Relaxed structures: In3Al2As2Sb3

In In3Al2As2Sb3, every Al atom was replaced by B or Ga. Each began in the structure of In3Al2As2Sb3, and the atoms and the lattice relaxed within its symmetry.

In3Ga2As2Sb3 (R3m), held on the lattice of In3Al2As2Sb3, relaxed in PBE (VASP):
{"group": "R3m", "cell": {"a": 4.436, "c": 54.667}, "sites": [["As", "3a", 0, 0, 0.3438], ["As", "3a", 0, 0, 0.9522], ["Ga", "3a", 0, 0, 0.6065], ["Ga", "3a", 0, 0, 0.998], ["In", "3a", 0, 0, 0.2038], ["In", "3a", 0, 0, 0.3924], ["In", "3a", 0, 0, 0.7981], ["Sb", "3a", 0, 0, 0.1518], ["Sb", "3a", 0, 0, 0.5572], ["Sb", "3a", 0, 0, 0.7463]]}
